Relaxed structures: Ti5Co2

One point defect at a time was put into Ti5Co2: Co-on-Ti antisite (13-fold site); Co interstitial. The perfect cell has 28 atoms. Its lattice was held, and the atoms relaxed.

A neutral Co-on-Ti antisite (13-fold site) in Ti5Co2 (C2/c), 28-atom cell, relaxed in r2SCAN:
28
Lattice="6.825 -2.7884 -0.016 -0.2752 5.5768 5.6114 -0.2752 -5.5768 5.6114" pbc="T T T"
Ti -0.03 0.008 1.415
Ti 3.747 -2.988 1.495
Ti 3.01 -0.183 1.664
Co 5.112 -1.475 2.776
Ti 5.44 -4.869 2.851
Ti 1.17 1.969 2.923
Co 1.305 -1.294 2.953
Co 3.248 0.296 4.01
Ti 3.332 -2.351 4.238
Ti 6.58 -2.822 4.256
Co 1.641 -4.311 5.639
Co 4.565 -4.194 5.594
Ti 0.824 -2.237 5.637
Ti 5.359 -0.743 5.644
Co 1.273 1.464 5.567
Co 5.11 1.487 5.612
Ti 1.049 3.621 5.55
Ti 5.156 -6.317 5.682
Ti 2.672 -0.106 6.511
Ti 6.366 -2.938 6.95
Ti 3.31 -2.779 7.097
Ti 0.858 2.036 8.19
Co 4.905 -1.494 8.379
Co 1.072 -1.348 8.398
Ti 5.189 -4.829 8.569
Ti 2.625 0.038 9.552
Ti -0.376 0.171 9.841
Ti 3.33 -2.849 9.902

A neutral Co-on-Ti antisite (13-fold site) in Ti5Co2 (C2/c), 28-atom cell, relaxed in PBEsol (doubtful: it relaxed to a cell whose proportions differ from the given one's by over 8%):
28
Lattice="6.6975 -2.8093 0.0158 -0.2441 5.6187 5.4917 -0.2441 -5.6187 5.4917" pbc="T T T"
Ti -0.027 0.046 1.378
Ti 3.65 -3.003 1.493
Ti 2.973 -0.177 1.624
Ti 5.365 -4.877 2.79
Co 5.048 -1.462 2.756
Co 1.291 -1.367 2.846
Ti 1.138 1.994 2.86
Co 3.163 0.306 3.943
Ti 3.294 -2.371 4.175
Ti -0.171 -0.045 4.19
Ti 3.529 2.76 4.23
Co 1.617 -4.334 5.523
Co 4.513 -4.235 5.495
Ti 0.819 -2.247 5.53
Ti 5.305 -0.764 5.531
Co 1.297 1.496 5.481
Co 5.019 1.469 5.514
Ti 1.032 3.657 5.478
Ti 5.117 -6.372 5.551
Ti 2.664 -0.116 6.39
Ti 6.291 -2.955 6.824
Ti 3.275 -2.796 6.968
Ti 0.869 2.013 8.071
Co 4.855 -1.459 8.215
Co 1.117 -1.382 8.238
Ti 5.125 -4.853 8.384
Ti 2.642 0.037 9.372
Ti -0.334 0.135 9.631

A neutral Co interstitial in Ti5Co2 (C2/c), 28-atom cell, relaxed in r2SCAN:
29
Lattice="6.825 -2.7884 -0.016 -0.2752 5.5768 5.6114 -0.2752 -5.5768 5.6114" pbc="T T T"
Ti 0.038 -0.306 1.354
Ti 3.207 -0.267 1.595
Co 5.27 -1.815 2.386
Co 1.552 -1.23 2.989
Ti 5.428 -4.795 3.119
Ti 5.837 0.164 3.34
Ti 3.596 -2.452 3.911
Ti -0.15 0.203 4.231
Ti 2.819 -5.209 4.384
Ti 2.936 0.288 4.464
Ti 1.009 -2.056 5.285
Co 5.019 -4.068 5.394
Co 5.054 1.484 5.356
Ti 1.043 3.52 5.431
Co 1.212 -4.338 5.71
Ti 5.415 -6.311 5.828
Co 1.201 1.256 5.852
Ti 5.322 -0.734 6.084
Ti 3.338 -2.901 6.576
Ti 3.421 2.425 6.828
Ti 6.423 -3.168 7.051
Ti 2.65 -0.241 7.251
Ti 1.124 -3.668 8.081
Ti 0.777 2.07 8.175
Co 4.804 -1.426 8.254
Co 4.056 -3.925 8.442
Co 1.124 -1.387 8.576
Ti 6.284 -2.67 9.734
Ti 3.214 -2.315 9.73

A neutral Co interstitial in Ti5Co2 (C2/c), 28-atom cell, relaxed in PBEsol (doubtful: it relaxed to a cell whose proportions differ from the given one's by over 8%):
29
Lattice="6.6975 -2.8093 0.0158 -0.2441 5.6187 5.4917 -0.2441 -5.6187 5.4917" pbc="T T T"
Ti 0.021 -0.243 1.308
Ti 3.192 -0.267 1.533
Co 5.159 -1.805 2.401
Ti 1.409 1.865 2.486
Co 1.521 -1.267 2.901
Ti 5.355 -4.816 2.998
Ti 5.831 0.182 3.246
Ti 3.503 -2.495 3.907
Ti -0.142 0.141 4.142
Ti 2.82 -5.26 4.251
Ti 2.942 0.247 4.342
Ti 0.978 -2.06 5.245
Co 4.969 1.45 5.291
Co 4.902 -4.152 5.395
Ti 1.03 3.586 5.431
Co 1.239 -4.335 5.549
Ti 5.342 -6.371 5.649
Co 1.21 1.346 5.629
Ti 5.268 -0.774 5.926
Ti 3.266 -2.864 6.511
Ti 3.368 2.443 6.758
Ti 6.343 -3.137 6.932
Ti 2.649 -0.199 7.06
Co 4.72 -1.406 8.147
Ti 0.785 2.082 8.075
Co 4.068 -3.948 8.278
Co 1.17 -1.441 8.33
Ti 6.218 -2.723 9.542
Ti 3.154 -2.363 9.595
